Sc2In2GaN5 (Imm2)

This crystal was modelled from Sc2In2AlN5 (Imm2; itself made from ScN by substitution) by replacing Al by Ga.

Structure relaxed by PBEsol in the program VASP. Also run on that structure: mBJ (VASP). Relaxed separately: the machine-learned potential SevenNet-0.

Computing times, on virtual CPUs of a shared server
Method | k-points | One run
PBEsol (VASP) | 8×8×8 | 2.9 min on 2 CPUs
mBJ (VASP) | 8×8×8 | 3.1 min on 4 CPUs
SevenNet-0 | n/a | under 1 s on 1 CPU
One run is the wall time to compute the 10-atom cell from scratch, at fixed geometry with those k-points, plus any analysis of its bands, orbitals and charges, which differs between methods.

In PBEsol, the valence edge lies off the points of symmetry and was only roughly located, which at times puts the hole mass 10% or more off.

Orthorhombic, Imm2 (No. 44), with a = 3.177 Å, b = 4.570 Å, c = 15.791 Å
N 2b (1/2, 0, 0.2998), 2b (1/2, 0, 0.0898), 2b (0, 1/2, 0.4053), 2b (0, 1/2, 0.2015), 2b (0, 1/2, 0.0041)
Ga 2a (0, 0, 0)
Sc 2a (0, 0, 0.8019), 2a (0, 0, 0.5971)
In 2a (0, 0, 0.4031), 2a (0, 0, 0.1973)

Sc has 6 N at 2.16 to 2.29 Å; In has 6 N at 2.25 to 2.33 Å; Ga has 6 N at 2.13 to 2.29 Å.

Band gap (eV): PBEsol gives 1.06, mBJ gives 2.19
Formation energy (eV/atom): PBEsol gives −0.741, SevenNet-0 gives −0.678
Volume per atom (Å³): PBEsol gives 11.47, SevenNet-0 gives 11.86
Harmonic-mean electron mass (m_e): PBEsol gives 0.148
Harmonic-mean hole mass (m_e): PBEsol gives 0.48

In PBEsol the gap is indirect; the valence edge is mainly N p; the conduction edge is mainly N s and In s. Local-orbital LDA in the program CP2K disagrees on the formation energy, giving −0.963 eV/atom.

At 0 K, SevenNet-0 finds it unstable, with imaginary vibration at the zone centre (down to 118i cm⁻¹).